Relaxed structures from a DFT study of interstitial Fe in GaAs (F-43m)

They can include metastable forms and reference structures, such as a clean host or a free molecule. Learned potentials proposed many of the starting structures, and made any amorphous part.

A periodic cell (As64FeGa64, charge +2, atomic moments summing to 3.6 μB), relaxed in r2SCAN:
129
Lattice="-11.336 0 11.336 0 11.336 11.336 -11.336 11.336 0" pbc="T T T"
Ga -11.326 11.33 0.003
Ga -5.662 2.831 2.843
Ga -8.505 5.682 2.835
Ga -2.833 5.664 2.839
Ga -5.671 8.501 2.832
Ga -14.148 11.326 2.841
Ga -11.331 14.164 2.832
As -9.916 9.916 4.242
As -4.25 4.247 4.252
As -7.077 7.08 4.253
As -12.751 12.758 4.254
Ga -11.332 11.33 5.648
Ga -8.503 2.827 5.691
Ga -5.665 5.664 5.67
Ga -8.505 8.499 5.651
Ga -2.833 8.493 5.67
Ga -16.998 11.327 5.692
Ga -14.169 14.169 5.671
Ga -11.337 16.999 5.67
As -7.078 4.248 7.086
As -9.899 7.075 7.082
As -4.25 7.08 7.088
As -12.765 9.938 7.074
As -7.07 9.901 7.074
As -15.584 12.758 7.089
As -9.93 12.762 7.074
As -12.752 15.583 7.087
Ga -11.413 8.434 8.43
Ga -8.5 11.337 8.422
Ga -11.334 2.826 8.506
Ga -8.503 5.644 8.508
Ga -17.005 8.498 8.505
Ga -5.662 8.491 8.503
Ga -19.837 11.331 8.514
Ga -14.191 11.33 8.507
Ga -17.007 14.164 8.508
Ga -11.34 14.171 8.499
Ga -14.168 17 8.502
Ga -11.332 19.837 8.508
As -9.916 4.236 9.923
As -12.76 7.073 9.942
As -7.065 7.058 9.91
As -15.596 9.916 9.924
As -9.933 9.871 9.909
As -4.226 9.894 9.908
As -18.42 12.749 9.92
As -12.767 12.763 9.908
As -7.035 12.768 9.905
As -15.584 15.582 9.913
As -9.933 15.599 9.907
As -12.751 18.415 9.913
Ga -14.148 2.826 11.337
Ga -11.331 5.644 11.337
Ga -17.006 5.682 11.336
Ga -8.498 8.403 11.34
Ga -19.838 8.506 11.337
Ga -14.188 8.5 11.335
Ga -17.014 11.332 11.338
Ga -11.42 11.339 11.338
Ga -5.571 11.33 11.334
Fe -8.552 11.391 11.287
Ga -19.836 14.156 11.339
Ga -14.191 14.165 11.342
Ga -8.507 14.25 11.333
Ga -16.997 16.979 11.346
Ga -11.335 17.02 11.341
Ga -14.148 19.827 11.345
As -12.769 15.6 12.734
As -15.581 18.412 12.743
As -12.753 4.248 12.761
As -15.586 7.08 12.762
As -9.929 7.059 12.774
As -18.421 9.913 12.754
As -12.765 9.903 12.77
As -7.08 9.913 12.763
As -21.255 12.749 12.755
As -15.594 12.745 12.753
As -9.935 12.765 12.807
As -4.23 12.76 12.772
As -18.421 15.573 12.754
As -7.073 15.593 12.768
As -9.916 18.424 12.753
As -12.744 21.252 12.754
Ga -11.335 8.493 14.178
Ga -19.838 11.332 14.161
Ga -14.188 11.335 14.173
Ga -17.004 14.164 14.171
Ga -11.417 14.249 14.237
Ga -19.829 16.979 14.177
Ga -14.177 17.005 14.18
Ga -16.96 19.795 14.21
Ga -11.335 19.834 14.17
Ga -8.505 11.332 14.27
As -12.75 7.081 15.588
As -15.585 9.906 15.59
As -9.931 9.895 15.615
As -18.422 12.745 15.579
As -12.758 12.732 15.596
As -7.068 12.76 15.612
As -21.261 15.583 15.59
As -15.588 15.58 15.588
As -9.902 15.59 15.598
As -18.431 18.415 15.592
As -12.751 18.417 15.588
As -15.582 21.264 15.594
Ga -17.004 11.334 16.986
Ga -11.334 11.332 17.026
Ga -19.834 14.163 16.984
Ga -14.171 14.172 17.006
Ga -16.996 17.005 16.999
Ga -11.345 17.001 17.009
Ga -19.83 19.827 17.028
Ga -14.173 19.826 17.002
As -12.753 9.906 18.422
As -15.58 12.729 18.417
As -9.916 12.745 18.431
As -18.442 15.597 18.408
As -12.75 15.578 18.425
As -21.262 18.415 18.424
As -15.588 18.417 18.424
As -18.421 21.252 18.432
Ga -14.15 11.331 19.842
Ga -16.931 14.25 19.76
Ga -19.835 17.02 19.842
Ga -14.167 17 19.83
As -12.744 12.744 21.259
As -15.576 15.592 21.277
As -18.422 18.424 21.259
As -21.254 21.25 21.257

A periodic cell (As64FeGa64, atomic moments summing to 2.1 μB), relaxed in r2SCAN:
129
Lattice="-11.336 0 11.336 0 11.336 11.336 -11.336 11.336 0" pbc="T T T"
Ga -0.004 0.005 0.004
Ga -2.831 2.831 0.004
Ga -8.512 8.508 0.002
Ga -2.831 0.005 2.83
Ga -5.669 2.836 2.835
Ga -0.004 2.831 2.83
Ga -8.501 5.667 2.834
Ga -2.836 5.669 2.835
Ga -11.336 8.502 2.835
Ga -5.669 8.5 2.832
Ga -8.503 11.334 2.836
As -4.252 4.252 4.252
As -7.085 7.085 4.251
As -9.918 9.917 4.253
As -12.753 12.754 4.253
Ga -5.661 0.003 5.662
Ga -8.501 2.834 5.669
Ga -2.835 2.836 5.669
Ga -11.338 5.668 5.67
Ga -5.668 5.669 5.669
Ga -8.501 8.501 5.67
Ga -2.831 8.5 5.669
Ga -11.336 11.335 5.668
Ga -5.669 11.336 5.669
Ga -8.51 14.17 5.661
Ga -11.334 16.998 5.664
As -7.085 4.252 7.085
As -9.92 7.085 7.085
As -4.25 7.085 7.085
As -12.752 9.918 7.082
As -7.085 9.919 7.085
As -15.585 12.754 7.085
As -9.918 12.75 7.082
As -12.752 15.586 7.083
Ga -8.509 0.005 8.509
Ga -11.336 2.836 8.502
Ga -5.669 2.833 8.501
Ga -8.502 5.669 8.502
Ga -2.833 5.667 8.501
Ga -16.979 8.53 8.528
Ga -11.339 8.5 8.502
Ga -5.669 8.501 8.501
Ga -14.163 11.34 8.496
Ga -8.502 11.336 8.502
Ga -2.836 11.335 8.503
Ga -11.34 14.163 8.496
Ga -5.661 14.171 8.51
Ga -8.528 16.976 8.529
Ga -11.337 19.844 8.512
As -9.918 4.252 9.918
As -12.754 7.082 9.919
As -7.086 7.085 9.92
As -15.575 9.933 9.932
As -9.916 9.914 9.916
As -4.253 9.917 9.918
As -18.421 12.755 9.921
As -12.752 12.752 9.924
As -7.082 12.751 9.918
As -15.589 15.588 9.917
As -9.933 15.572 9.933
As -12.756 18.421 9.92
Ga -8.501 2.836 11.335
Ga -11.335 5.669 11.335
Ga -5.67 5.668 11.337
Ga -14.166 8.495 11.34
Ga -8.502 8.5 11.339
Ga -2.835 8.502 11.336
Ga -17.011 11.34 11.344
Ga -11.333 11.33 11.333
Ga -5.668 11.334 11.335
Ga -14.173 14.171 11.334
Ga -8.495 14.163 11.341
Ga -11.342 17.009 11.342
Ga -5.663 16.998 11.334
As -12.753 4.254 12.753
As -15.587 7.082 12.752
As -9.919 7.082 12.753
As -18.425 9.918 12.755
As -12.753 9.92 12.753
As -7.081 9.918 12.752
As -21.252 12.754 12.753
As -15.583 12.752 12.755
As -9.923 12.752 12.752
As -4.254 12.754 12.753
As -18.423 15.586 12.753
As -12.753 15.582 12.753
As -7.083 15.586 12.753
As -15.586 18.421 12.751
As -9.92 18.421 12.757
As -12.753 21.254 12.753
Ga -8.508 5.662 14.171
Ga -11.34 8.495 14.166
Ga -5.659 8.508 14.169
Ga -14.173 11.33 14.174
Ga -8.495 11.341 14.163
Ga -17.011 14.163 14.167
Ga -11.334 14.171 14.173
Ga -14.165 17.009 14.165
As -12.753 7.081 15.587
As -15.59 9.914 15.59
As -9.931 9.933 15.574
As -18.424 12.751 15.588
As -12.755 12.752 15.584
As -7.084 12.755 15.586
As -21.26 15.584 15.582
As -15.575 15.574 15.574
As -9.917 15.589 15.59
As -18.417 18.42 15.564
As -12.751 18.422 15.587
As -15.583 21.262 15.583
Ga -8.527 8.53 16.977
Ga -11.343 11.34 17.011
Ga -14.167 14.164 17.011
Ga -16.981 16.978 16.979
Ga -14.17 19.844 16.995
As -12.755 9.918 18.425
As -15.588 12.751 18.424
As -9.921 12.755 18.422
As -18.421 15.563 18.42
As -12.754 15.586 18.423
As -21.277 18.421 18.425
Fe -18.431 18.447 18.424
As -15.566 18.421 18.417
As -18.421 21.283 18.422
Ga -14.172 16.999 19.843
As -12.753 12.754 21.253
As -15.582 15.584 21.26
As -18.425 18.422 21.278
As -21.259 21.262 21.259

A periodic cell (As64FeGa64, charge +1, atomic moments summing to 2.9 μB), relaxed in r2SCAN:
129
Lattice="-11.336 0 11.336 0 11.336 11.336 -11.336 11.336 0" pbc="T T T"
Ga -0.009 0.007 0.007
Ga -2.83 2.831 0.003
Ga -5.655 5.657 0.007
Ga -8.517 8.517 0.002
Ga -2.825 0.009 2.824
Ga -5.665 2.835 2.833
Ga -0.005 2.829 2.828
Ga -8.503 5.67 2.838
Ga -2.836 5.662 2.833
Ga -11.332 8.507 2.833
Ga -5.673 8.502 2.841
Ga -8.507 11.341 2.838
As -4.251 4.249 4.25
As -9.918 9.921 4.25
As -7.086 7.083 4.253
As -12.752 12.755 4.25
Ga -5.65 0.011 5.649
Ga -14.155 8.523 5.648
Ga -8.5 2.839 5.667
Ga -2.835 2.835 5.663
Ga -11.33 5.671 5.665
Ga -5.668 5.666 5.667
Ga -0.01 5.657 5.653
Ga -8.503 8.503 5.666
Ga -2.843 8.502 5.67
Ga -11.328 11.344 5.662
Ga -5.671 11.335 5.669
As -7.085 4.252 7.084
As -9.915 7.083 7.082
As -4.255 7.083 7.085
As -12.742 9.923 7.081
As -7.085 9.916 7.083
As -15.588 12.756 7.083
As -9.909 12.761 7.082
As -12.759 15.589 7.084
Ga -8.52 0.013 8.518
Ga -11.334 2.833 8.505
Ga -5.668 2.838 8.499
Ga -14.151 5.653 8.517
Ga -8.502 5.666 8.501
Ga -2.841 5.669 8.501
Ga -16.963 8.542 8.523
Ga -11.327 8.503 8.496
Ga -5.668 8.503 8.501
Ga -0.009 8.518 8.516
Ga -14.171 11.331 8.487
Ga -8.499 11.335 8.497
Ga -2.84 11.341 8.506
Ga -11.367 14.14 8.484
Ga -8.629 16.933 8.622
As -9.918 4.249 9.917
As -12.741 7.087 9.916
As -7.083 7.083 9.914
As -15.569 9.924 9.942
As -9.918 9.923 9.916
As -4.252 9.921 9.917
As -12.767 12.736 9.92
As -18.42 12.757 9.916
As -7.084 12.76 9.907
As -15.585 15.584 9.919
As -12.756 18.42 9.917
As -9.984 15.51 9.984
Ga -8.506 2.833 11.334
Ga -11.334 5.662 11.334
Ga -5.667 5.67 11.329
Ga -14.158 8.483 11.347
Ga -8.498 8.503 11.326
Ga -2.835 8.507 11.331
Ga -17.019 11.336 11.339
Ga -11.336 11.331 11.335
Ga -5.663 11.344 11.327
Ga -14.174 14.166 11.333
Ga -8.484 14.139 11.366
Ga -11.359 17.016 11.357
As -9.917 7.087 12.741
As -7.082 9.923 12.741
As -15.586 12.742 12.744
As -18.419 15.587 12.743
As -15.585 18.421 12.747
As -12.753 4.249 12.752
As -15.591 7.086 12.76
As -18.424 9.918 12.758
As -12.752 9.917 12.753
As -9.921 12.736 12.767
As -21.255 12.753 12.752
As -4.251 12.755 12.75
As -12.758 15.579 12.756
As -7.086 15.59 12.757
As -9.918 18.421 12.753
As -12.753 21.251 12.751
Ga -17.022 14.147 14.146
Ga -8.518 5.653 14.151
Ga -11.345 8.484 14.16
Ga -5.65 8.522 14.153
Ga -14.17 11.332 14.169
Ga -8.488 11.33 14.172
Ga -11.334 14.167 14.172
Ga -14.158 17.015 14.157
As -15.542 15.526 15.541
As -12.762 7.086 15.589
As -15.588 9.923 15.586
As -9.939 9.922 15.572
As -12.744 12.741 15.585
As -18.423 12.759 15.594
As -7.084 12.756 15.586
As -21.262 15.588 15.578
As -9.921 15.585 15.584
As -18.411 18.412 15.554
As -12.748 18.422 15.583
As -15.577 21.263 15.575
Ga -16.898 16.972 16.896
Ga -8.523 8.533 16.971
Ga -11.338 11.335 17.017
Ga -14.146 14.146 17.021
Ga -19.842 14.193 16.997
As -12.761 9.919 18.422
As -15.596 12.757 18.421
As -9.918 12.758 18.418
As -18.427 15.642 18.429
As -12.743 15.587 18.418
Fe -18.407 18.317 18.446
As -21.266 18.404 18.437
As -15.552 18.41 18.409
As -18.422 21.283 18.42
Ga -16.998 14.191 19.841
As -12.753 12.754 21.255
As -15.58 15.588 21.259
As -18.438 18.401 21.26
As -21.263 21.263 21.26

A periodic cell (As27FeGa27, charge +2, atomic moments summing to 3.6 μB), relaxed in r2SCAN:
55
Lattice="-8.502 0 8.502 0 8.502 8.502 -8.502 8.502 0" pbc="T T T"
Ga -2.807 2.769 0.038
Ga -8.505 11.323 2.843
Ga -2.808 5.619 2.889
As -4.256 4.218 4.262
As -7.081 7.059 4.268
As -9.945 9.884 4.264
Fe -6.959 9.758 4.377
Ga -5.644 5.636 5.703
Ga -2.841 8.459 5.701
Ga -11.352 11.324 5.701
Ga -8.528 14.167 5.703
Ga -8.636 8.409 5.752
As -7.086 4.218 7.091
As -4.241 7.045 7.109
As -12.756 9.885 7.096
As -7.085 9.887 7.083
As -9.929 12.734 7.093
As -9.949 6.995 7.16
Ga -8.458 5.619 8.54
Ga -11.331 8.514 8.515
Ga -5.644 8.46 8.513
Ga -14.151 11.325 8.499
Ga -8.526 11.343 8.514
Ga -11.335 14.134 8.52
Ga -5.7 14.148 8.514
Ga -8.527 16.951 8.495
As -9.914 4.221 9.936
As -12.687 6.992 9.894
As -7.089 7.076 9.934
As -15.584 9.88 9.906
As -9.914 9.893 9.938
As -4.257 9.896 9.936
As -12.762 12.734 9.925
As -7.077 12.722 9.936
As -9.928 15.557 9.922
Ga -14.095 8.4 11.21
Ga -11.339 11.342 11.325
Ga -8.527 14.14 11.322
Ga -14.15 14.169 11.325
Ga -11.355 16.952 11.324
Ga -8.496 8.49 11.356
Ga -5.672 11.307 11.354
As -9.919 7.075 12.762
As -12.774 9.887 12.763
As -7.084 9.899 12.768
As -9.915 12.721 12.772
As -15.581 12.764 12.772
As -12.757 15.567 12.774
Ga -11.334 14.15 14.15
Ga -8.499 11.307 14.18
Ga -14.176 16.988 14.177
Ga -14.102 11.466 14.255
As -9.918 9.893 15.591
As -15.579 15.565 15.595
As -12.683 12.764 15.668

A periodic cell (As27FeGa27, atomic moments summing to 2 μB), relaxed in r2SCAN:
55
Lattice="-8.502 0 8.502 0 8.502 8.502 -8.502 8.502 0" pbc="T T T"
Ga -2.881 5.656 2.829
Ga -5.704 8.538 2.837
Ga -0.08 2.85 2.863
As -4.297 4.246 4.237
As -7.107 7.098 4.231
As -9.973 9.904 4.249
Ga -5.698 5.684 5.646
Ga -8.52 8.501 5.643
Ga -2.883 2.831 5.662
Ga -0.053 5.654 5.659
As -9.931 7.09 7.048
As -7.109 9.929 7.05
As -7.114 4.279 7.055
As -4.272 7.104 7.051
As -12.802 9.913 7.077
As -9.963 12.751 7.077
Ga -8.548 0.061 8.501
Ga -5.679 2.893 8.471
Ga -8.532 5.678 8.481
Ga -2.862 5.694 8.478
Ga -11.324 8.518 8.458
Ga -5.694 8.513 8.467
Ga -8.531 11.33 8.471
Ga -5.679 14.031 8.452
Fe -14.845 7.833 9.095
As -12.72 7.07 9.83
As -9.954 4.265 9.899
As -7.114 7.102 9.888
As -9.938 9.93 9.893
As -4.273 9.925 9.887
As -15.598 10.058 9.92
As -7.122 12.721 9.9
As -12.769 12.789 9.896
As -9.946 15.608 9.885
Ga -5.706 5.681 11.306
Ga -8.537 8.503 11.313
Ga -2.865 8.499 11.298
Ga -5.695 11.326 11.309
Ga -11.35 11.359 11.294
Ga -8.516 14.195 11.292
As -9.95 7.08 12.73
As -12.757 9.932 12.709
As -7.116 9.926 12.718
As -15.618 12.769 12.734
As -9.931 12.774 12.714
As -12.771 15.59 12.709
Ga -11.351 8.512 14.136
Ga -5.681 8.513 14.101
Ga -14.197 11.33 14.12
Ga -8.514 11.358 14.133
Ga -11.351 14.187 14.13
As -9.924 9.934 15.545
As -12.741 12.718 15.528
As -15.553 15.564 15.494
Ga -11.34 11.327 16.983

A periodic cell (As27FeGa27, atomic moments summing to 2 μB), relaxed in r2SCAN:
55
Lattice="-8.502 0 8.502 0 8.502 8.502 -8.502 8.502 0" pbc="T T T"
Ga -2.823 0.018 2.821
Ga -0.026 2.819 2.805
Ga -2.908 5.639 2.846
Ga -8.492 5.671 2.824
As -7.08 7.088 4.245
As -4.274 4.239 4.282
As -9.913 9.915 4.264
Ga -8.474 2.853 5.663
Ga -11.304 5.677 5.67
Ga -5.68 5.668 5.671
Ga -14.146 8.52 5.676
Ga -8.515 8.477 5.667
Ga -11.322 11.34 5.673
Ga -8.486 14.192 5.72
As -4.22 7.081 7.045
As -7.1 9.941 7.035
As -7.071 4.26 7.097
As -9.88 7.05 7.119
As -12.724 9.919 7.101
As -9.907 12.757 7.094
Ga -5.624 8.559 8.394
Ga -8.493 0.019 8.509
Ga -8.467 5.625 8.549
Ga -14.158 5.67 8.497
Ga -2.82 5.681 8.498
Ga -11.309 8.483 8.502
Ga -14.152 11.349 8.502
Ga -8.487 11.334 8.5
As -10.114 4.135 9.942
As -12.754 7.095 9.919
As -6.964 7.182 9.908
As -15.584 9.942 9.916
As -9.889 9.903 9.915
As -4.25 9.915 9.891
As -12.724 12.76 9.916
As -7.072 12.754 9.912
As -9.907 15.598 9.915
Fe -8.433 5.444 10.943
Ga -14.179 8.51 11.321
Ga -8.443 8.513 11.325
Ga -11.307 11.331 11.319
Ga -5.655 11.334 11.321
Ga -14.092 14.219 11.312
As -9.881 7.051 12.707
As -12.742 9.922 12.719
As -15.614 12.826 12.721
As -9.902 12.754 12.745
As -7.059 9.935 12.766
As -12.714 15.61 12.773
Ga -11.313 8.5 14.115
Ga -14.178 11.344 14.11
As -9.892 9.903 15.542
As -12.772 12.765 15.537
As -15.565 15.617 15.604
Ga -11.393 11.275 16.882

A periodic cell (As27FeGa27, charge +1, atomic moments summing to 2.9 μB), relaxed in r2SCAN:
55
Lattice="-8.502 0 8.502 0 8.502 8.502 -8.502 8.502 0" pbc="T T T"
Ga -2.772 0.058 2.777
Ga -8.425 5.691 2.767
As -4.226 4.241 4.216
As -7.053 7.079 4.231
As -9.883 9.924 4.243
Ga -2.807 2.848 5.641
Ga -5.628 5.66 5.633
Ga -8.475 8.491 5.64
Ga -2.819 8.453 5.642
Ga -5.659 11.304 5.646
Ga -0.005 5.656 5.651
As -7.084 4.261 7.023
As -9.897 7.074 7.044
As -12.717 9.906 7.029
As -4.221 7.052 7.085
As -7.065 9.895 7.071
As -9.9 12.746 7.091
Ga -8.405 0.085 8.348
Ga -5.699 2.792 8.377
Ga -8.499 5.649 8.467
Ga -11.33 8.473 8.456
Ga -5.644 8.478 8.476
Ga -8.482 11.316 8.477
Ga -11.277 14.175 8.514
As -9.902 4.234 9.885
As -12.733 7.064 9.878
As -7.081 7.068 9.876
As -15.555 9.92 9.885
As -9.904 9.881 9.867
As -4.235 9.918 9.873
As -12.825 12.651 9.927
As -7.057 12.746 9.865
As -9.794 15.689 9.853
Fe -11.351 14.126 11.121
Ga -8.488 2.824 11.297
Ga -5.746 5.633 11.33
Ga -11.318 5.652 11.297
Ga -14.154 8.474 11.285
Ga -8.5 8.472 11.296
Ga -11.351 11.207 11.301
Ga -5.64 11.344 11.291
As -9.905 7.061 12.72
As -12.757 9.862 12.748
As -7.087 9.928 12.672
As -9.94 12.749 12.668
As -12.747 15.587 12.703
As -15.6 12.717 12.761
Ga -5.676 8.559 14.109
Ga -8.477 11.332 14.117
Ga -11.35 14.176 14.167
As -9.924 9.933 15.511
As -12.748 12.731 15.549
As -15.542 15.578 15.508
Ga -11.318 11.335 16.966
Ga -14.148 14.17 16.954

A periodic cell (As27FeGa27, charge +1, atomic moments summing to 2.9 μB), relaxed in r2SCAN:
55
Lattice="-8.502 0 8.502 0 8.502 8.502 -8.502 8.502 0" pbc="T T T"
Ga -5.652 2.868 2.865
Ga -8.481 5.693 2.864
Ga -2.821 5.703 2.882
Ga -11.326 8.518 2.853
Ga -5.638 8.519 2.883
Ga -8.639 11.213 2.947
As -4.232 4.27 4.287
As -7.069 7.104 4.287
As -9.972 9.87 4.384
Ga -8.498 2.844 5.69
Ga -11.302 5.665 5.717
Ga -5.636 5.703 5.692
Ga -14.182 8.539 5.72
Ga -8.455 8.496 5.739
Ga -11.354 11.379 5.744
As -7.07 4.278 7.098
As -9.912 7.105 7.136
As -4.229 7.116 7.109
As -12.744 9.925 7.147
As -7.066 9.968 7.105
As -9.881 12.779 7.1
Ga -8.5 0.019 8.516
Ga -11.327 2.845 8.518
Ga -14.154 5.691 8.535
Ga -8.48 5.713 8.528
Ga -2.787 5.715 8.495
Ga -5.627 8.559 8.501
Ga -14.132 11.359 8.521
Ga -8.48 11.371 8.533
Ga -11.318 8.523 8.567
As -7.047 7.16 9.947
As -9.893 9.953 9.948
As -9.913 4.255 9.974
As -12.741 7.103 9.956
As -15.594 9.929 9.98
As -4.231 9.949 9.961
As -12.684 12.799 9.951
As -7.067 12.781 9.953
As -9.898 15.612 9.956
Fe -7.096 4.249 10.179
Ga -8.492 8.546 11.377
Ga -11.302 11.349 11.38
Ga -14.034 14.311 11.366
As -15.595 12.76 12.728
As -9.906 7.127 12.777
As -12.726 9.943 12.779
As -7.061 9.95 12.783
As -9.894 12.779 12.783
As -12.699 15.644 12.848
Ga -8.489 5.706 14.167
Ga -11.32 8.529 14.198
Ga -14.147 11.364 14.17
As -9.906 9.942 15.614
As -12.744 12.777 15.616
As -15.573 15.6 15.617

A periodic cell (As64FeGa64, charge +1, atomic moments summing to 2.9 μB), relaxed in r2SCAN:
129
Lattice="-11.336 0 11.336 0 11.336 11.336 -11.336 11.336 0" pbc="T T T"
Ga -2.838 2.838 -0.001
Ga -5.669 5.668 -0.001
Ga -8.499 8.498 -0.001
Ga -2.844 0.006 2.838
Ga -5.67 2.838 2.833
Ga -8.499 5.666 2.833
Ga -2.834 5.671 2.837
Ga -11.33 8.494 2.837
Ga -5.662 8.501 2.836
Ga -0.033 2.854 2.87
Ga -8.481 11.304 2.869
As -4.25 4.249 4.252
As -7.087 7.087 4.25
As -9.924 9.909 4.268
As -12.766 12.748 4.27
Ga -2.839 2.842 5.678
Ga -5.65 5.686 5.654
Ga -14.173 8.5 5.679
Ga -8.493 8.499 5.676
Ga -11.334 11.339 5.683
As -7.082 4.256 7.063
As -9.935 7.094 7.088
As -4.245 7.093 7.077
As -12.754 9.92 7.093
As -7.084 9.932 7.079
As -15.58 12.737 7.093
As -9.913 12.761 7.086
As -12.742 15.589 7.079
Ga -8.511 5.699 8.478
Ga -2.812 5.691 8.475
Ga -11.345 8.509 8.521
Ga -5.645 8.526 8.475
Ga -14.163 11.327 8.524
Ga -8.498 11.344 8.503
Ga -16.974 14.159 8.477
Ga -11.33 14.175 8.503
As -9.929 4.232 9.939
As -12.759 7.084 9.924
As -7.074 7.129 9.921
As -15.589 9.913 9.925
As -9.917 9.928 9.919
As -4.248 9.928 9.921
As -18.442 12.744 9.943
As -12.745 12.756 9.921
As -7.083 12.759 9.917
As -15.544 15.598 9.924
As -9.915 15.59 9.917
As -12.746 18.424 9.921
Fe -7.102 4.24 10.117
Ga -11.342 5.681 11.349
Ga -14.173 8.498 11.346
Ga -2.821 8.515 11.327
Ga -11.331 11.341 11.341
Ga -5.669 11.344 11.335
Ga -0.028 11.308 11.321
Ga -8.499 14.174 11.335
Ga -11.329 17.003 11.335
Ga -16.889 17.12 11.349
Ga -8.515 8.524 11.351
Ga -16.99 11.329 11.351
Ga -19.983 14.028 11.412
Ga -14.15 14.155 11.353
As -9.927 7.1 12.75
As -12.751 9.922 12.748
As -18.439 15.574 12.699
As -12.756 4.253 12.753
As -15.59 7.081 12.758
As -18.419 9.915 12.754
As -7.083 9.929 12.756
As -21.328 12.679 12.834
As -15.575 12.747 12.753
As -9.913 12.758 12.753
As -4.253 12.759 12.753
As -12.743 15.588 12.756
As -7.083 15.589 12.753
As -9.915 18.42 12.753
As -15.545 18.461 12.809
As -12.759 21.251 12.768
Ga -8.51 5.678 14.143
Ga -16.998 14.166 14.144
Ga -11.342 8.512 14.172
Ga -5.688 8.523 14.194
Ga -14.161 11.33 14.173
Ga -8.504 11.342 14.172
Ga -11.329 14.166 14.171
Ga -14.148 16.984 14.193
As -12.751 7.089 15.584
As -15.584 9.922 15.584
As -9.918 9.922 15.583
As -18.415 12.765 15.58
As -12.751 12.755 15.584
As -7.082 12.755 15.589
As -21.244 15.594 15.579
As -15.594 15.581 15.582
As -9.918 15.591 15.588
As -18.429 18.414 15.582
As -12.749 18.425 15.598
As -15.586 21.26 15.599
Ga -11.33 5.675 16.995
Ga -14.163 8.509 16.996
Ga -8.511 8.498 17.001
Ga -16.996 11.343 16.996
Ga -11.34 11.332 16.994
Ga -5.679 11.334 17.008
Ga -19.835 14.175 17.001
Ga -14.174 14.161 17.001
Ga -8.515 14.157 16.992
Ga -17.006 17.003 17
Ga -11.339 16.994 17.006
As -12.751 9.922 18.416
As -15.588 12.754 18.423
As -9.923 12.75 18.41
As -18.419 15.59 18.417
As -12.759 15.585 18.42
As -21.256 18.42 18.422
As -15.592 18.418 18.422
As -18.425 21.25 18.421
Ga -11.335 8.505 19.83
Ga -14.166 11.338 19.831
Ga -8.518 11.332 19.82
Ga -17.004 14.175 19.835
Ga -11.341 14.155 19.819
Ga -19.835 17.005 19.835
Ga -14.173 17.003 19.839
Ga -17.006 19.836 19.839
As -12.754 12.757 21.255
As -15.588 15.589 21.254
As -18.42 18.421 21.254
As -21.252 21.253 21.254

A periodic cell (As27FeGa27, charge +1, atomic moments summing to 2.9 μB), relaxed in r2SCAN:
55
Lattice="-8.502 0 8.502 0 8.502 8.502 -8.502 8.502 0" pbc="T T T"
Ga -2.802 2.808 0.011
Ga -5.656 5.661 0.008
Ga -5.651 2.829 2.85
Ga -8.484 5.667 2.832
Ga -11.296 8.504 2.825
Ga -5.66 8.489 2.837
Ga -2.813 5.651 2.852
As -4.232 4.24 4.263
As -7.065 7.069 4.26
As -9.896 9.928 4.253
Ga -8.515 8.471 5.644
Ga -8.477 2.807 5.695
Ga -11.288 5.705 5.692
Ga -5.65 5.652 5.675
Ga -14.163 8.505 5.691
Ga -2.8 8.483 5.697
Ga -11.316 11.332 5.675
Ga -5.727 11.195 5.802
As -7.066 4.238 7.092
As -9.904 7.087 7.121
As -4.236 7.069 7.093
As -12.735 9.919 7.089
As -9.892 12.75 7.079
As -7.153 9.842 7.162
Ga -8.506 5.623 8.504
Ga -16.976 8.486 8.511
Ga -11.36 8.491 8.519
Ga -5.63 8.486 8.522
Ga -14.166 11.312 8.502
Ga -8.518 11.356 8.54
Ga -11.294 14.177 8.498
As -9.901 4.226 9.945
As -12.741 7.06 9.943
As -7.132 7.113 9.89
As -15.565 9.902 9.925
As -9.918 9.89 9.93
As -4.233 9.916 9.935
As -7.064 12.746 9.933
As -12.749 12.764 9.893
As -9.891 15.582 9.924
Ga -5.684 5.758 11.248
Ga -16.953 11.323 11.345
Ga -11.301 11.317 11.317
Ga -8.508 8.505 11.38
As -12.749 15.616 12.748
As -9.898 7.059 12.778
As -12.752 9.9 12.794
As -7.065 9.913 12.767
As -15.515 12.729 12.784
As -9.881 12.742 12.774
Fe -12.842 12.768 12.799
Ga -16.954 14.164 14.186
As -9.892 9.9 15.606
As -12.749 12.717 15.595
As -15.558 15.58 15.602

A periodic cell (As27FeGa27, charge +2, net moment 4 μB), relaxed in HSE06:
55
Lattice="-8.502 0 8.502 0 8.502 8.502 -8.502 8.502 0" pbc="T T T"
Ga -2.796 2.798 0.018
Ga -8.474 8.479 0.02
Ga -5.55 2.802 2.834
Ga -2.794 5.614 2.836
Ga -8.475 5.721 2.84
Ga -11.295 8.477 2.839
Ga -5.654 8.477 2.836
Ga -8.478 11.294 2.839
As -4.213 4.229 4.274
As -7.041 7.058 4.273
As -9.888 9.881 4.252
Ga -5.635 5.637 5.68
Ga -11.39 5.72 5.742
Ga -14.099 8.431 5.721
Ga -8.479 8.476 5.66
Ga -2.809 8.46 5.674
Ga -11.292 11.296 5.657
Ga -5.656 11.298 5.661
Ga -8.471 14.112 5.656
Ga -8.481 2.804 5.767
As -7.04 4.229 7.104
As -9.864 7.052 7.097
As -4.224 7.054 7.09
As -12.731 9.92 7.083
As -7.045 9.864 7.08
As -9.908 12.732 7.082
Ga -14.08 5.719 8.427
Ga -11.379 8.422 8.438
Ga -8.47 11.305 8.416
Ga -8.481 5.614 8.521
Ga -5.64 8.459 8.505
Ga -14.158 11.294 8.524
Ga -11.317 14.139 8.5
As -9.889 4.206 9.929
As -7.045 7.032 9.911
As -9.906 9.834 9.91
As -15.564 9.885 9.932
As -4.213 9.865 9.909
As -12.735 12.73 9.909
As -7.01 12.735 9.895
As -9.907 15.558 9.907
As -12.721 7.051 9.953
Ga -8.473 8.37 11.344
Ga -11.399 11.305 11.348
Fe -8.513 11.354 11.306
Ga -14.157 14.115 11.344
As -12.738 15.561 12.724
As -9.905 7.032 12.772
As -12.737 9.867 12.773
As -7.049 9.865 12.768
As -15.563 12.705 12.751
As -9.924 12.736 12.807
As -9.907 9.866 15.604
As -12.729 12.69 15.592
As -15.598 15.559 15.581
